Relaxed structures: CoPSe

In CoPSe, a fraction x of the Se atoms was replaced by Te. Every composition used one cell of 24 atoms with 8 of these sites, and the atoms and the lattice relaxed.

CoPSe (Pbca), relaxed in HSE06 (our DFT code):
{"group": "Pbca", "cell": {"a": 5.559, "b": 5.636, "c": 11.15}, "sites": [["Co", "8c", 0.0119, 0.179, 0.1209], ["P", "8c", 0.125, 0.6821, 0.5653], ["Se", "8c", 0.1175, 0.0706, 0.3242]]}

CoPSe (Pbca), relaxed in PBEsol (our DFT code):
{"group": "Pbca", "cell": {"a": 5.521, "b": 5.596, "c": 11.062}, "sites": [["Co", "8c", 0.0125, 0.18, 0.121], ["P", "8c", 0.1301, 0.6783, 0.5641], ["Se", "8c", 0.1192, 0.0689, 0.3224]]}

CoPSe (Pbca), relaxed in SOGGA (VASP):
{"group": "Pbca", "cell": {"a": 5.498, "b": 5.568, "c": 11.009}, "sites": [["Co", "8c", 0.0122, 0.1807, 0.1214], ["P", "8c", 0.1307, 0.6779, 0.564], ["Se", "8c", 0.1193, 0.0688, 0.3223]]}

CoPSe (Pbca), relaxed in r2SCAN+rVV10 (our DFT code):
{"group": "Pbca", "cell": {"a": 5.561, "b": 5.641, "c": 11.152}, "sites": [["Co", "8c", 0.0131, 0.1786, 0.1202], ["P", "8c", 0.127, 0.6808, 0.5648], ["Se", "8c", 0.1184, 0.0697, 0.3235]]}

CoPSe (Pbca), relaxed in HSEsol (our DFT code):
{"group": "Pbca", "cell": {"a": 5.505, "b": 5.579, "c": 11.035}, "sites": [["Co", "8c", 0.0116, 0.1792, 0.1214], ["P", "8c", 0.1262, 0.6815, 0.565], ["Se", "8c", 0.1181, 0.0697, 0.3236]]}

Co4P4TeSe3 (Pc), relaxed in PBEsol (our DFT code):
{"group": "Pc", "cell": {"a": 5.589, "b": 5.673, "c": 11.201, "beta": 90.53}, "sites": [["Co", "2a", 0.0156, 0.0777, 0.3808], ["Co", "2a", 0.4801, 0.4298, 0.881], ["Co", "2a", 0.5127, 0.0701, 0.1205], ["Co", "2a", 0.9879, 0.4319, 0.6173], ["P", "2a", 0.1394, 0.4231, 0.4393], ["P", "2a", 0.3696, 0.0714, 0.9362], ["P", "2a", 0.6293, 0.4262, 0.0638], ["P", "2a", 0.8703, 0.0735, 0.5633], ["Se", "2a", 0.1191, 0.1811, 0.1768], ["Se", "2a", 0.3794, 0.3205, 0.6765], ["Se", "2a", 0.6173, 0.1843, 0.3237], ["Te", "2a", 0.8792, 0.3141, 0.8208]]}

Co4P4TeSe3 (Pc), relaxed in r2SCAN (our DFT code):
{"group": "Pc", "cell": {"a": 5.645, "b": 5.738, "c": 11.339, "beta": 90.37}, "sites": [["Co", "2a", 0.0165, 0.0771, 0.3819], ["Co", "2a", 0.4801, 0.4291, 0.8825], ["Co", "2a", 0.5134, 0.0724, 0.119], ["Co", "2a", 0.9869, 0.4286, 0.6168], ["P", "2a", 0.1354, 0.4246, 0.4384], ["P", "2a", 0.3731, 0.0698, 0.9354], ["P", "2a", 0.6257, 0.4298, 0.0644], ["P", "2a", 0.8746, 0.0698, 0.5641], ["Se", "2a", 0.1181, 0.1805, 0.1754], ["Se", "2a", 0.3801, 0.3214, 0.6753], ["Se", "2a", 0.6164, 0.1824, 0.3251], ["Te", "2a", 0.8797, 0.3155, 0.8218]]}

Co4P4TeSe3 (Pc), relaxed in SOGGA (VASP):
{"group": "Pc", "cell": {"a": 5.563, "b": 5.644, "c": 11.143, "beta": 90.57}, "sites": [["Co", "2a", 0.0152, 0.0775, 0.3803], ["Co", "2a", 0.4804, 0.4305, 0.8805], ["Co", "2a", 0.5123, 0.0692, 0.121], ["Co", "2a", 0.9883, 0.4331, 0.6176], ["P", "2a", 0.1404, 0.4226, 0.4395], ["P", "2a", 0.3691, 0.0716, 0.9362], ["P", "2a", 0.6299, 0.4256, 0.0637], ["P", "2a", 0.8695, 0.074, 0.5633], ["Se", "2a", 0.1191, 0.181, 0.177], ["Se", "2a", 0.3794, 0.3205, 0.6767], ["Se", "2a", 0.6173, 0.1845, 0.3235], ["Te", "2a", 0.8792, 0.314, 0.8207]]}

Co4P4TeSe3 (Pc), relaxed in HSEsol (our DFT code):
{"group": "Pc", "cell": {"a": 5.572, "b": 5.657, "c": 11.174, "beta": 90.37}, "sites": [["Co", "2a", 0.0147, 0.0779, 0.3799], ["Co", "2a", 0.4812, 0.4298, 0.8807], ["Co", "2a", 0.5115, 0.0712, 0.1207], ["Co", "2a", 0.9894, 0.43, 0.6182], ["P", "2a", 0.1355, 0.4254, 0.4385], ["P", "2a", 0.3734, 0.0685, 0.935], ["P", "2a", 0.6252, 0.4305, 0.0648], ["P", "2a", 0.8751, 0.0696, 0.5642], ["Se", "2a", 0.1177, 0.1805, 0.1755], ["Se", "2a", 0.3805, 0.3216, 0.6757], ["Se", "2a", 0.616, 0.1829, 0.3249], ["Te", "2a", 0.8798, 0.3149, 0.822]]}

Co8P8Te5Se3 (P1), relaxed in PBEsol (our DFT code):
24
Lattice="5.6781 0.0073 0.0127 0.0074 5.7818 -0.0015 0.0256 -0.0029 11.385" pbc="T T T"
P 2.088 1.903 0.653
P 0.775 4.762 0.725
Co 0.132 1.051 1.317
Co 2.785 3.899 1.298
Te 3.541 0.376 2.023
Se 5.025 3.286 1.992
Te 0.677 0.371 3.691
Te 2.176 3.25 3.662
Co 2.951 1.017 4.423
Co 5.551 3.901 4.355
P 4.883 1.916 5.021
P 3.613 4.788 5.042
P 0.775 3.876 6.371
P 2.093 1.016 6.453
Co 0.084 1.886 7.019
Co 2.727 4.743 7.075
Se 3.525 2.5 7.705
Te 5.008 5.418 7.745
Te 0.718 2.526 9.345
Se 2.197 5.39 9.397
Co 2.996 1.861 10.01
Co 5.64 4.78 10.091
P 3.634 3.912 10.64
P 4.939 1.007 10.702

Co8P8Te5Se3 (P1), relaxed in r2SCAN (our DFT code):
24
Lattice="5.7379 0.0035 0.009 0.0036 5.8484 0.002 0.0179 0.004 11.5252" pbc="T T T"
P 2.123 1.907 0.674
P 0.749 4.796 0.741
Co 0.127 1.043 1.323
Co 2.8 3.936 1.308
Te 3.571 0.382 2.035
Se 5.075 3.326 1.995
Te 0.683 0.383 3.747
Te 2.199 3.295 3.722
Co 5.613 3.944 4.426
Co 2.984 1.026 4.481
P 4.957 1.923 5.072
P 3.632 4.835 5.093
P 2.137 1.05 6.535
P 0.759 3.941 6.464
Co 0.089 1.92 7.103
Co 2.756 4.815 7.145
Se 3.553 2.524 7.783
Te 5.06 5.479 7.829
Te 0.709 2.554 9.473
Se 2.213 5.447 9.531
Co 3.012 1.897 10.152
Co 5.678 4.84 10.216
P 5 1.032 10.821
P 3.633 3.977 10.766

Co8P8Te5Se3 (P1), relaxed in SOGGA (VASP):
24
Lattice="5.65 0.008 0.0133 0.0082 5.7501 -0.0023 0.0268 -0.0045 11.3199" pbc="T T T"
P 2.074 1.896 0.647
P 0.777 4.739 0.723
Co 0.131 1.052 1.315
Co 2.777 3.88 1.294
Te 3.524 0.374 2.014
Se 5.002 3.269 1.984
Te 2.166 3.231 3.638
Te 0.673 0.368 3.669
Co 5.524 3.882 4.321
Co 2.934 1.013 4.395
P 4.853 1.908 4.994
P 3.6 4.764 5.016
P 0.777 3.85 6.33
P 2.078 1.008 6.418
Co 0.081 1.872 6.982
Co 2.715 4.71 7.042
Se 3.508 2.487 7.663
Te 4.985 5.388 7.703
Te 0.716 2.512 9.289
Se 2.189 5.361 9.341
Co 2.982 1.844 9.944
Co 5.618 4.751 10.03
P 4.912 0.998 10.643
P 3.623 3.887 10.577

Co8P8Te5Se3 (P1), relaxed in r2SCAN+rVV10 (our DFT code):
24
Lattice="5.7204 0.004 0.0093 0.004 5.8275 0.0013 0.0187 0.0026 11.4778" pbc="T T T"
P 2.115 1.899 0.67
P 0.752 4.778 0.738
Co 0.127 1.041 1.322
Co 2.794 3.921 1.306
Te 3.561 0.377 2.029
Se 5.06 3.311 1.991
Te 0.681 0.377 3.729
Te 2.192 3.279 3.704
Co 5.596 3.928 4.401
Co 2.973 1.021 4.46
P 4.939 1.914 5.051
P 3.624 4.815 5.072
P 0.76 3.927 6.436
P 2.126 1.047 6.509
Co 0.086 1.913 7.076
Co 2.748 4.796 7.121
Se 3.543 2.518 7.754
Te 5.045 5.462 7.798
Te 0.709 2.548 9.432
Se 2.207 5.432 9.488
Co 3.004 1.889 10.104
Co 5.665 4.823 10.172
P 3.627 3.963 10.721
P 4.983 1.03 10.777

Co8P8Te5Se3 (P1), relaxed in HSEsol (our DFT code):
24
Lattice="5.6612 0.0043 0.0085 0.0044 5.7643 0.0017 0.017 0.0034 11.3535" pbc="T T T"
P 2.099 1.875 0.664
P 0.738 4.723 0.74
Co 0.118 1.039 1.323
Co 2.777 3.879 1.303
Te 3.523 0.375 2.009
Se 5.011 3.278 1.967
Te 0.673 0.373 3.692
Te 2.172 3.243 3.664
Co 5.542 3.885 4.332
Co 2.936 1.01 4.401
P 4.891 1.89 4.993
P 3.581 4.757 5.016
P 2.111 1.043 6.446
P 0.745 3.89 6.362
Co 0.072 1.894 7.009
Co 2.725 4.737 7.06
Se 3.502 2.491 7.666
Te 4.994 5.404 7.712
Te 0.698 2.522 9.331
Se 2.186 5.372 9.389
Co 2.965 1.861 9.977
Co 5.616 4.773 10.051
P 3.582 3.926 10.597
P 4.935 1.023 10.661

Co4P4Te3Se (Pc), relaxed in PBEsol (our DFT code):
{"group": "Pc", "cell": {"a": 5.711, "b": 5.817, "c": 11.447, "beta": 90.39}, "sites": [["Co", "2a", 0.0212, 0.075, 0.3853], ["Co", "2a", 0.4786, 0.4239, 0.8835], ["Co", "2a", 0.519, 0.0697, 0.1159], ["Co", "2a", 0.9849, 0.424, 0.6158], ["P", "2a", 0.1388, 0.4213, 0.4396], ["P", "2a", 0.3618, 0.079, 0.9395], ["P", "2a", 0.63, 0.4251, 0.0626], ["P", "2a", 0.8622, 0.0794, 0.5603], ["Se", "2a", 0.3814, 0.3166, 0.6746], ["Te", "2a", 0.121, 0.1854, 0.1773], ["Te", "2a", 0.6192, 0.1868, 0.3233], ["Te", "2a", 0.8818, 0.3124, 0.8223]]}

Co4P4Te3Se (Pc), relaxed in r2SCAN (our DFT code):
{"group": "Pc", "cell": {"a": 5.771, "b": 5.883, "c": 11.59, "beta": 90.24}, "sites": [["Co", "2a", 0.0211, 0.0756, 0.3857], ["Co", "2a", 0.4792, 0.4244, 0.8851], ["Co", "2a", 0.5189, 0.0734, 0.1149], ["Co", "2a", 0.9843, 0.422, 0.6154], ["P", "2a", 0.1348, 0.423, 0.4389], ["P", "2a", 0.3652, 0.0775, 0.9387], ["P", "2a", 0.6261, 0.4291, 0.0634], ["P", "2a", 0.8663, 0.0758, 0.5609], ["Se", "2a", 0.3823, 0.3175, 0.6729], ["Te", "2a", 0.1204, 0.1852, 0.1764], ["Te", "2a", 0.619, 0.1852, 0.3242], ["Te", "2a", 0.8825, 0.3135, 0.8234]]}

Co4P4Te3Se (Pc), relaxed in SOGGA (VASP):
{"group": "Pc", "cell": {"a": 5.683, "b": 5.785, "c": 11.379, "beta": 90.42}, "sites": [["Co", "2a", 0.0209, 0.0746, 0.3849], ["Co", "2a", 0.4787, 0.4241, 0.8828], ["Co", "2a", 0.5187, 0.0683, 0.1163], ["Co", "2a", 0.9854, 0.4247, 0.6161], ["P", "2a", 0.1399, 0.4208, 0.4397], ["P", "2a", 0.3609, 0.0794, 0.9396], ["P", "2a", 0.6307, 0.4245, 0.0627], ["P", "2a", 0.8611, 0.0802, 0.5602], ["Se", "2a", 0.3815, 0.3166, 0.6749], ["Te", "2a", 0.1209, 0.1853, 0.1774], ["Te", "2a", 0.6192, 0.1871, 0.3232], ["Te", "2a", 0.8819, 0.3123, 0.8221]]}

Co4P4Te3Se (Pc), relaxed in HSEsol (our DFT code):
{"group": "Pc", "cell": {"a": 5.694, "b": 5.799, "c": 11.414, "beta": 90.23}, "sites": [["Co", "2a", 0.0197, 0.0757, 0.3843], ["Co", "2a", 0.4798, 0.4239, 0.8828], ["Co", "2a", 0.5173, 0.0713, 0.1163], ["Co", "2a", 0.9867, 0.4223, 0.6169], ["P", "2a", 0.1345, 0.4239, 0.4387], ["P", "2a", 0.3654, 0.0761, 0.9384], ["P", "2a", 0.6249, 0.4301, 0.0639], ["P", "2a", 0.8667, 0.0755, 0.5611], ["Se", "2a", 0.3829, 0.3176, 0.6734], ["Te", "2a", 0.1203, 0.1853, 0.1765], ["Te", "2a", 0.6189, 0.1859, 0.324], ["Te", "2a", 0.8826, 0.3127, 0.8236]]}

CoPTe (Pbca), relaxed in PBEsol (our DFT code):
{"group": "Pbca", "cell": {"a": 5.767, "b": 5.882, "c": 11.546}, "sites": [["Co", "8c", 0.0207, 0.1749, 0.1146], ["P", "8c", 0.1381, 0.6697, 0.5602], ["Te", "8c", 0.1188, 0.0631, 0.3236]]}

CoPTe (Pbca), relaxed in r2SCAN (our DFT code):
{"group": "Pbca", "cell": {"a": 5.829, "b": 5.949, "c": 11.685}, "sites": [["Co", "8c", 0.0204, 0.1733, 0.114], ["P", "8c", 0.1343, 0.6726, 0.5609], ["Te", "8c", 0.1183, 0.0636, 0.3246]]}

CoPTe (Pbca), relaxed in SOGGA (VASP):
{"group": "Pbca", "cell": {"a": 5.739, "b": 5.852, "c": 11.479}, "sites": [["Co", "8c", 0.0205, 0.1755, 0.115], ["P", "8c", 0.139, 0.6691, 0.5602], ["Te", "8c", 0.1187, 0.063, 0.3235]]}

CoPTe (Pbca), relaxed in r2SCAN+rVV10 (our DFT code):
{"group": "Pbca", "cell": {"a": 5.81, "b": 5.928, "c": 11.636}, "sites": [["Co", "8c", 0.0202, 0.1732, 0.1144], ["P", "8c", 0.1349, 0.6729, 0.5609], ["Te", "8c", 0.1184, 0.0629, 0.3244]]}

CoPTe (Pbca), relaxed in HSEsol (our DFT code):
{"group": "Pbca", "cell": {"a": 5.749, "b": 5.865, "c": 11.509}, "sites": [["Co", "8c", 0.019, 0.1735, 0.1155], ["P", "8c", 0.1338, 0.6737, 0.5612], ["Te", "8c", 0.1182, 0.063, 0.3245]]}
